Relaxed structures: Al5BNP3As2

Biaxial strain was applied to Al5BNP3As2 in the (100) plane. Positive strain is tensile. Indices refer to the conventional cell of the ordered crystal (Pm). The atoms and the rest of the lattice relaxed, so that the only stress is the imposed one.

Al5BNP3As2 (Pm), relaxed in HSE06 (VASP):
{"group": "Pm", "cell": {"a": 6.441, "b": 3.662, "c": 8.953, "beta": 90.18}, "sites": [["Al", "1a", 0.0087, 0, 0.0014], ["Al", "1a", 0.3522, 0, 0.304], ["Al", "1a", 0.6312, 0, 0.7104], ["Al", "1b", 0.2157, 0.5, 0.6849], ["Al", "1b", 0.8121, 0.5, 0.3487], ["As", "1b", 0.1734, 0.5, 0.4094], ["As", "1b", 0.7909, 0.5, 0.0749], ["B", "1b", 0.4952, 0.5, 0.9522], ["N", "1b", 0.4998, 0.5, 0.778], ["P", "1a", 0.0042, 0, 0.745], ["P", "1a", 0.3698, 0, 0.0419], ["P", "1a", 0.6468, 0, 0.4493]]}

Al5BNP3As2 (Pm), -1% biaxial strain in the (100) plane, relaxed in HSE06 (VASP):
{"group": "Pm", "cell": {"a": 6.482, "b": 3.626, "c": 8.863, "beta": 90.49}, "sites": [["Al", "1a", 0.0099, 0, 0.0017], ["Al", "1a", 0.3528, 0, 0.3044], ["Al", "1a", 0.6309, 0, 0.7111], ["Al", "1b", 0.2158, 0.5, 0.6852], ["Al", "1b", 0.8132, 0.5, 0.3491], ["As", "1b", 0.1724, 0.5, 0.409], ["As", "1b", 0.7908, 0.5, 0.0747], ["B", "1b", 0.495, 0.5, 0.9528], ["N", "1b", 0.4997, 0.5, 0.7773], ["P", "1a", 0.003, 0, 0.7438], ["P", "1a", 0.37, 0, 0.0417], ["P", "1a", 0.6466, 0, 0.4492]]}

Al5BNP3As2 (Pm), -1% biaxial strain in the (100) plane, relaxed in PBEsol (VASP):
{"group": "Pm", "cell": {"a": 6.483, "b": 3.625, "c": 8.867, "beta": 90.42}, "sites": [["Al", "1a", 0.0112, 0, 0.0017], ["Al", "1a", 0.3537, 0, 0.3028], ["Al", "1a", 0.6301, 0, 0.7135], ["Al", "1b", 0.218, 0.5, 0.6845], ["Al", "1b", 0.8111, 0.5, 0.35], ["As", "1b", 0.1713, 0.5, 0.4081], ["As", "1b", 0.7889, 0.5, 0.075], ["B", "1b", 0.4951, 0.5, 0.9526], ["N", "1b", 0.5009, 0.5, 0.7776], ["P", "1a", 0.0032, 0, 0.7425], ["P", "1a", 0.3721, 0, 0.0403], ["P", "1a", 0.6445, 0, 0.4514]]}

Al5BNP3As2 (Pm), -1% biaxial strain in the (100) plane, relaxed in r2SCAN (VASP):
{"group": "Pm", "cell": {"a": 6.485, "b": 3.638, "c": 8.875, "beta": 90.43}, "sites": [["Al", "1a", 0.0098, 0, 0.0017], ["Al", "1a", 0.3522, 0, 0.3051], ["Al", "1a", 0.6314, 0, 0.7102], ["Al", "1b", 0.2148, 0.5, 0.685], ["Al", "1b", 0.8135, 0.5, 0.349], ["As", "1b", 0.1724, 0.5, 0.4092], ["As", "1b", 0.7924, 0.5, 0.0751], ["B", "1b", 0.4949, 0.5, 0.9527], ["N", "1b", 0.4992, 0.5, 0.7767], ["P", "1a", 0.0031, 0, 0.7441], ["P", "1a", 0.3691, 0, 0.0426], ["P", "1a", 0.6473, 0, 0.4485]]}

Al5BNP3As2 (Pm), +1% biaxial strain in the (100) plane, relaxed in HSE06 (VASP):
{"group": "Pm", "cell": {"a": 6.403, "b": 3.699, "c": 9.042, "beta": 90.09}, "sites": [["Al", "1a", 0.0076, 0, 0.999], ["Al", "1a", 0.3516, 0, 0.6964], ["Al", "1a", 0.6315, 0, 0.2902], ["Al", "1b", 0.2156, 0.5, 0.3153], ["Al", "1b", 0.811, 0.5, 0.6516], ["As", "1b", 0.1744, 0.5, 0.5903], ["As", "1b", 0.7909, 0.5, 0.925], ["B", "1b", 0.4953, 0.5, 0.0484], ["N", "1b", 0.4999, 0.5, 0.2213], ["P", "1a", 0.0054, 0, 0.2539], ["P", "1a", 0.3697, 0, 0.9579], ["P", "1a", 0.6471, 0, 0.5507]]}

Al5BNP3As2 (Pm), +1% biaxial strain in the (100) plane, relaxed in PBEsol (VASP):
{"group": "Pm", "cell": {"a": 6.395, "b": 3.698, "c": 9.046, "beta": 90.29}, "sites": [["Al", "1a", 0.0084, 0, 0.9989], ["Al", "1a", 0.353, 0, 0.6983], ["Al", "1a", 0.6302, 0, 0.2876], ["Al", "1b", 0.218, 0.5, 0.3163], ["Al", "1b", 0.8089, 0.5, 0.6507], ["As", "1b", 0.1737, 0.5, 0.5913], ["As", "1b", 0.7885, 0.5, 0.9244], ["B", "1b", 0.4951, 0.5, 0.0488], ["N", "1b", 0.5014, 0.5, 0.221], ["P", "1a", 0.0059, 0, 0.255], ["P", "1a", 0.372, 0, 0.9594], ["P", "1a", 0.6449, 0, 0.5483]]}

Al5BNP3As2 (Pm), +1% biaxial strain in the (100) plane, relaxed in r2SCAN (VASP):
{"group": "Pm", "cell": {"a": 6.409, "b": 3.711, "c": 9.054, "beta": 90.14}, "sites": [["Al", "1a", 0.0074, 0, 0.999], ["Al", "1a", 0.3511, 0, 0.6957], ["Al", "1a", 0.6319, 0, 0.2911], ["Al", "1b", 0.2146, 0.5, 0.3154], ["Al", "1b", 0.8115, 0.5, 0.6516], ["As", "1b", 0.1744, 0.5, 0.5901], ["As", "1b", 0.7925, 0.5, 0.9245], ["B", "1b", 0.4951, 0.5, 0.0486], ["N", "1b", 0.4994, 0.5, 0.2218], ["P", "1a", 0.0053, 0, 0.2536], ["P", "1a", 0.3688, 0, 0.9571], ["P", "1a", 0.6478, 0, 0.5514]]}

Al5BNP3As2 (Pm), +2% biaxial strain in the (100) plane, relaxed in HSE06 (VASP):
{"group": "Pm", "cell": {"a": 6.366, "b": 3.736, "c": 9.132, "beta": 90.35}, "sites": [["Al", "1a", 0.0064, 0, 0.9994], ["Al", "1a", 0.3511, 0, 0.6968], ["Al", "1a", 0.6318, 0, 0.2908], ["Al", "1b", 0.2156, 0.5, 0.3154], ["Al", "1b", 0.81, 0.5, 0.6518], ["As", "1b", 0.1754, 0.5, 0.59], ["As", "1b", 0.7909, 0.5, 0.9249], ["B", "1b", 0.4955, 0.5, 0.0491], ["N", "1b", 0.4998, 0.5, 0.2206], ["P", "1a", 0.0066, 0, 0.2528], ["P", "1a", 0.3696, 0, 0.9578], ["P", "1a", 0.6474, 0, 0.5507]]}

Al5BNP3As2 (Pm), +2% biaxial strain in the (100) plane, relaxed in PBEsol (VASP):
{"group": "Pm", "cell": {"a": 6.348, "b": 3.735, "c": 9.136, "beta": 90.65}, "sites": [["Al", "1a", 0.0064, 0, 0.999], ["Al", "1a", 0.3529, 0, 0.6988], ["Al", "1a", 0.6307, 0, 0.2882], ["Al", "1b", 0.2182, 0.5, 0.3169], ["Al", "1b", 0.8077, 0.5, 0.6507], ["As", "1b", 0.1751, 0.5, 0.5915], ["As", "1b", 0.788, 0.5, 0.9239], ["B", "1b", 0.4946, 0.5, 0.0497], ["N", "1b", 0.5015, 0.5, 0.2202], ["P", "1a", 0.0077, 0, 0.2537], ["P", "1a", 0.372, 0, 0.9595], ["P", "1a", 0.6452, 0, 0.5479]]}

Al5BNP3As2 (Pm), +2% biaxial strain in the (100) plane, relaxed in r2SCAN (VASP):
{"group": "Pm", "cell": {"a": 6.372, "b": 3.748, "c": 9.144, "beta": 90.4}, "sites": [["Al", "1a", 0.0062, 0, 0.9995], ["Al", "1a", 0.3506, 0, 0.696], ["Al", "1a", 0.6322, 0, 0.2917], ["Al", "1b", 0.2146, 0.5, 0.3154], ["Al", "1b", 0.8106, 0.5, 0.6518], ["As", "1b", 0.1754, 0.5, 0.5898], ["As", "1b", 0.7925, 0.5, 0.9245], ["B", "1b", 0.4953, 0.5, 0.0492], ["N", "1b", 0.4993, 0.5, 0.2211], ["P", "1a", 0.0065, 0, 0.2527], ["P", "1a", 0.3686, 0, 0.9569], ["P", "1a", 0.6482, 0, 0.5514]]}

Al5BNP3As2 (Pm), +2% biaxial strain in the (100) plane, other dimensions held, relaxed in HSE06 (VASP):
{"group": "Pm", "cell": {"a": 6.441, "b": 3.736, "c": 9.132, "beta": 90.19}, "sites": [["Al", "1a", 0.0072, 0, 0.0007], ["Al", "1a", 0.3508, 0, 0.3041], ["Al", "1a", 0.6316, 0, 0.7085], ["Al", "1b", 0.214, 0.5, 0.6856], ["Al", "1b", 0.8117, 0.5, 0.3481], ["As", "1b", 0.1754, 0.5, 0.4103], ["As", "1b", 0.7921, 0.5, 0.0745], ["B", "1b", 0.4956, 0.5, 0.951], ["N", "1b", 0.4985, 0.5, 0.7794], ["P", "1a", 0.0053, 0, 0.7471], ["P", "1a", 0.3694, 0, 0.0424], ["P", "1a", 0.6484, 0, 0.4481]]}

Al5BNP3As2 (Pm), +2% biaxial strain in the (100) plane, other dimensions held, relaxed in PBEsol (VASP):
{"group": "Pm", "cell": {"a": 6.438, "b": 3.735, "c": 9.135, "beta": 90.07}, "sites": [["Al", "1a", 0.008, 0, 0.0009], ["Al", "1a", 0.3523, 0, 0.3023], ["Al", "1a", 0.6301, 0, 0.7108], ["Al", "1b", 0.2159, 0.5, 0.6847], ["Al", "1b", 0.81, 0.5, 0.349], ["As", "1b", 0.1751, 0.5, 0.4093], ["As", "1b", 0.7897, 0.5, 0.0751], ["B", "1b", 0.4952, 0.5, 0.9507], ["N", "1b", 0.4997, 0.5, 0.7798], ["P", "1a", 0.0056, 0, 0.746], ["P", "1a", 0.3717, 0, 0.041], ["P", "1a", 0.6467, 0, 0.4503]]}

Al5BNP3As2 (Pm), +2% biaxial strain in the (100) plane, other dimensions held, relaxed in r2SCAN (VASP):
{"group": "Pm", "cell": {"a": 6.447, "b": 3.748, "c": 9.144, "beta": 90.14}, "sites": [["Al", "1a", 0.007, 0, 0.0006], ["Al", "1a", 0.3504, 0, 0.3048], ["Al", "1a", 0.6322, 0, 0.7076], ["Al", "1b", 0.2132, 0.5, 0.6855], ["Al", "1b", 0.8122, 0.5, 0.3481], ["As", "1b", 0.1755, 0.5, 0.4105], ["As", "1b", 0.7936, 0.5, 0.075], ["B", "1b", 0.4953, 0.5, 0.9509], ["N", "1b", 0.498, 0.5, 0.779], ["P", "1a", 0.0053, 0, 0.7472], ["P", "1a", 0.3683, 0, 0.0434], ["P", "1a", 0.6491, 0, 0.4474]]}
